Relaxed structures: TiGe2

Films of TiGe2 with (110) faces were cut to different thicknesses. Each has the bulk's composition, and bare surfaces. The in-plane lattice was held at the bulk's, and all atoms relaxed.

The (110) surface of TiGe2 (Fddd), 4.3 Å film, relaxed in r2SCAN:
12
Lattice="8.7318 0 0 0 4.9961 0 0 0 16.616" pbc="T T F"
Ge 4.959 2.236 6.685
Ge 5.956 4.734 6.685
Ti 2.543 1.34 7.302
Ti 8.372 3.838 7.302
Ge 8.692 1.285 7.883
Ge 2.223 3.783 7.883
Ge 6.589 2.372 8.733
Ge 4.326 4.87 8.733
Ti 4.006 2.318 9.314
Ti 6.909 4.816 9.314
Ge 1.59 1.422 9.931
Ge 0.593 3.92 9.931

The (110) surface of TiGe2 (Fddd), 4.3 Å film, relaxed in PBEsol:
12
Lattice="8.7204 0 0 0 4.9422 0 0 0 16.616" pbc="T T F"
Ge 4.926 2.288 6.703
Ge 5.975 4.76 6.703
Ti 2.551 1.305 7.286
Ti 8.349 3.776 7.286
Ge 8.691 1.255 7.882
Ge 2.209 3.726 7.882
Ge 6.57 2.363 8.734
Ge 4.331 4.834 8.734
Ti 3.989 2.313 9.33
Ti 6.911 4.784 9.33
Ge 1.614 1.33 9.913
Ge 0.566 3.801 9.913

The (110) surface of TiGe2 (Fddd), 6.5 Å film, relaxed in r2SCAN:
18
Lattice="8.7318 0 0 0 4.9961 0 0 0 18.7729" pbc="T T F"
Ge 4.169 2.376 6.317
Ge 6.746 4.874 6.317
Ge 4.56 0.291 7.784
Ge 8.352 1.235 7.82
Ge 6.355 2.79 7.784
Ge 2.563 3.733 7.82
Ti 2.101 1.266 8.242
Ti 0.082 3.764 8.242
Ti 4.42 2.438 9.386
Ti 6.495 4.936 9.386
Ti 0.082 1.112 10.531
Ti 2.101 3.61 10.531
Ge 2.563 1.143 10.953
Ge 6.355 2.087 10.989
Ge 8.352 3.641 10.953
Ge 4.56 4.585 10.989
Ge 6.746 0.002 12.456
Ge 4.169 2.5 12.456

The (110) surface of TiGe2 (Fddd), 6.5 Å film, relaxed in PBEsol:
18
Lattice="8.7204 0 0 0 4.9422 0 0 0 18.7729" pbc="T T F"
Ge 4.206 2.333 6.361
Ge 6.695 4.804 6.361
Ge 8.367 1.2 7.812
Ge 2.533 3.671 7.812
Ge 4.535 0.227 7.861
Ge 6.365 2.698 7.861
Ti 2.098 1.235 8.271
Ti 0.082 3.706 8.271
Ti 4.389 2.412 9.386
Ti 6.511 4.883 9.386
Ti 0.082 1.118 10.502
Ti 2.098 3.589 10.502
Ge 6.365 2.126 10.912
Ge 4.535 4.597 10.912
Ge 2.533 1.153 10.961
Ge 8.367 3.624 10.961
Ge 6.695 0.02 12.412
Ge 4.206 2.491 12.412

The (110) surface of TiGe2 (Fddd), 8.6 Å film, relaxed in r2SCAN:
24
Lattice="8.7318 0 0 0 4.9961 0 0 0 20.9299" pbc="T T F"
Ge 6.807 0.254 6.601
Ge 4.108 2.752 6.601
Ti 2.218 1.24 7.437
Ti 8.697 3.738 7.437
Ge 4.551 0.2 7.791
Ge 6.364 2.698 7.791
Ge 8.601 1.243 8.419
Ge 2.314 3.741 8.419
Ti 4.376 2.447 9.516
Ti 6.539 4.945 9.516
Ge 2.205 1.167 10.086
Ge 8.71 3.665 10.086
Ge 6.571 2.431 10.843
Ge 4.344 4.929 10.843
Ti 0.01 1.15 11.414
Ti 2.173 3.648 11.414
Ge 4.235 2.355 12.511
Ge 6.68 4.853 12.511
Ge 1.998 0.9 13.139
Ge 0.185 3.398 13.139
Ti 6.584 2.358 13.493
Ti 4.331 4.856 13.493
Ge 8.474 0.845 14.329
Ge 2.441 3.343 14.329

The (110) surface of TiGe2 (Fddd), 8.6 Å film, relaxed in PBEsol:
24
Lattice="8.7204 0 0 0 4.9422 0 0 0 20.9299" pbc="T T F"
Ge 6.82 0.269 6.656
Ge 4.08 2.741 6.656
Ti 2.193 1.193 7.396
Ti 8.707 3.664 7.396
Ge 4.52 0.177 7.849
Ge 6.381 2.648 7.849
Ge 8.634 1.202 8.492
Ge 2.266 3.674 8.492
Ti 4.36 2.428 9.511
Ti 6.54 4.9 9.511
Ge 2.187 1.151 10.08
Ge 8.714 3.622 10.08
Ge 6.547 2.408 10.85
Ge 4.353 4.879 10.85
Ti 0 1.13 11.419
Ti 2.18 3.602 11.419
Ge 4.274 2.356 12.438
Ge 6.627 4.828 12.438
Ge 2.02 0.911 13.081
Ge 0.16 3.382 13.081
Ti 6.554 2.366 13.534
Ti 4.347 4.837 13.534
Ge 8.44 0.818 14.274
Ge 2.46 3.289 14.274
